Relaxed structures: ZnF2

Films of ZnF2 with (001) faces were cut to different thicknesses. Each has the bulk's composition, and bare surfaces. The in-plane lattice was held at the bulk's, and all atoms relaxed.

The (001) surface of ZnF2 (P42/mnm), 4.8 Å film, relaxed in PBE (VASP):
9
Lattice="4.8031 0 0 0 4.8031 0 0 0 16.1717" pbc="T T F"
F 1.321 1.321 6.462
F 3.482 3.482 6.462
Zn 0 0 6.609
F 3.78 1.024 8.086
Zn 2.402 2.402 8.086
F 1.024 3.78 8.086
Zn 0 0 9.563
F 1.321 1.321 9.709
F 3.482 3.482 9.709

The (001) surface of ZnF2 (P42/mnm), 6.3 Å film, relaxed in PBE (VASP):
12
Lattice="4.8031 0 0 0 4.8031 0 0 0 17.7576" pbc="T T F"
F 1.315 1.315 6.398
F 3.488 3.488 6.398
Zn 0 0 6.82
Zn 2.402 2.402 7.749
F 3.775 1.028 8.183
F 1.028 3.775 8.183
F 1.373 1.373 9.575
F 3.43 3.43 9.575
Zn 0 0 10.008
Zn 2.402 2.402 10.937
F 3.716 1.087 11.359
F 1.087 3.716 11.359

The (001) surface of ZnF2 (P42/mnm), 7.9 Å film, relaxed in PBE (VASP):
15
Lattice="4.8031 0 0 0 4.8031 0 0 0 19.3435" pbc="T T F"
F 1.332 1.332 6.45
F 3.471 3.471 6.45
Zn 0 0 6.658
Zn 2.402 2.402 7.977
F 3.816 0.987 8.124
F 0.987 3.816 8.124
Zn 0 0 9.672
F 1.45 1.45 9.672
F 3.353 3.353 9.672
F 3.816 0.987 11.219
F 0.987 3.816 11.219
Zn 2.402 2.402 11.366
Zn 0 0 12.685
F 1.332 1.332 12.893
F 3.471 3.471 12.893
